Trigonal Sn7S2Se2Te3 from first principles

This crystal was modelled from Pb7S2Se2Te3 (R-3m; itself made from PbTe by substitution) by replacing Pb by Sn.

Method
The geometry is from r2SCAN (VASP, 500 eV cutoff) under symmetry constraints. Values from PBEsol (VASP) and the machine-learned potential MACE-MPA-0 follow a separate relaxation.

Computing times, on virtual CPUs of a shared AMD EPYC server
Method | k-points | One run
r2SCAN (VASP) | 6×6×6 | 3.3 min on 12 CPUs
PBEsol (VASP) | 6×6×6 | 2.2 min on 6 CPUs
mBEEF (VASP) | 6×6×6 | 4.8 min on 8 CPUs
HSE06 (VASP) | 4×4×4 | 48 min on 16 CPUs
MACE-MPA-0 | n/a | under 1 s on 1 CPU
One run is the wall time to compute the 14-atom cell from scratch, at fixed geometry with those k-points, plus any analysis of its bands, orbitals and charges, which differs between methods.

The formation energy's elemental references include the S8 molecule.

Properties
Property | Method and value
Formation energy (eV/atom) | r2SCAN gives −0.328, PBEsol gives −0.374, MACE-MPA-0 gives −0.363
Volume per atom (Å³) | r2SCAN gives 28.42, PBEsol gives 27.37, MACE-MPA-0 gives 28.96
Bulk modulus (GPa) | MACE-MPA-0 gives 44

It has no band gap in r2SCAN.

Stability
At 0 K, MACE-MPA-0 finds it unstable, with imaginary vibration at the zone centre (down to 50i cm⁻¹).

Structure
data_Sn7S2Se2Te3
_symmetry_space_group_name_H-M 'R-3m'
_symmetry_Int_Tables_number 166
_cell_length_a 4.326
_cell_length_b 4.326
_cell_length_c 73.666
_cell_angle_alpha 90
_cell_angle_beta 90
_cell_angle_gamma 120
loop_
_atom_site_label
_atom_site_fract_x
_atom_site_fract_y
_atom_site_fract_z
S1 0 0 0.3546
Se1 0 0 0.2157
Te1 0 0 0.0685
Te2 0 0 0.5
Sn1 0 0 0.4279
Sn2 0 0 0.1405
Sn3 0 0 0.291
Sn4 0 0 0